Crystal record: ScTi2NbO7 (Cmcm)

ScTi2NbO7 was modelled from La3NbO7 (Cmcm) by replacing 66.7% of the La by Lu in an ordered pattern, then replacing La by Sc, then replacing Lu by Ti.

How was it computed?
We optimised the atoms and lattice with plane-wave r2SCAN in VASP, keeping the symmetry.

Computing times, on virtual CPUs of a shared Intel Xeon server
Method | k-points | One run
r2SCAN (VASP) | 5×5×4 | not given
HSE06 (VASP) | 3×3×3 | not given
PBEsol+DMFT (w2dynamics) | 6×6×6 | 24 min on 8 CPUs
One run is the wall time to compute the 22-atom cell from scratch, at fixed geometry with those k-points, plus any analysis of its bands, orbitals and charges, which differs between methods. DMFT's k-points and times are for primitive cells, which can have fewer atoms, and one run covers its bands and all the iterations of its loop.

A machine-learned potential finds that this structure, once disturbed, distorts and gains at least 72 meV per atom.

Where are the atoms?
The crystal is orthorhombic (Cmcm). Its primitive cell in POSCAR format:
ScTi2NbO7
1.0
4.9437 -3.5751 0
4.9437 3.5751 0
0 0 6.4396
O Nb Sc Ti
14 2 2 4
Direct
0.687 0.313 0.25
0.313 0.687 0.75
0.1377 0.1551 0.25
0.8623 0.8449 0.75
0.1551 0.1377 0.75
0.8449 0.8623 0.25
0.838 0.4475 0.5472
0.162 0.5525 0.4528
0.162 0.5525 0.0472
0.838 0.4475 0.9528
0.4475 0.838 0.4528
0.5525 0.162 0.5472
0.5525 0.162 0.9528
0.4475 0.838 0.0472
0.5 0.5 0
0.5 0.5 0.5
0 0 0
0 0 0.5
0.9425 0.486 0.25
0.0575 0.514 0.75
0.486 0.9425 0.75
0.514 0.0575 0.25

Sc has 4 O at 2.17 Å; Ti has 7 O at 2.00 to 2.18 Å; Nb has 6 O at 2.01 to 2.09 Å.

What does the calculation predict?
Method | Formation energy (eV/atom) | Volume per atom (Å³)
r2SCAN | −3.114 | 10.35

It has no band gap in r2SCAN. The machine-learned potential MACE-MPA-0 has no result, as it relaxes the crystal to another structure. Dynamical mean-field theory (PBEsol+DMFT in w2dynamics; U = 3.1 eV and J = 0.48 eV on Nb d; U = 4.6 eV and J = 0.57 eV on Ti d; a static U of 8 eV on O p) describes the paramagnet at 600 K. Such results depend on U and J, and some true Mott insulators stay metals. The paramagnet is a semimetal, or has a gap too narrow to survive at this temperature. It has no large unscreened d moment.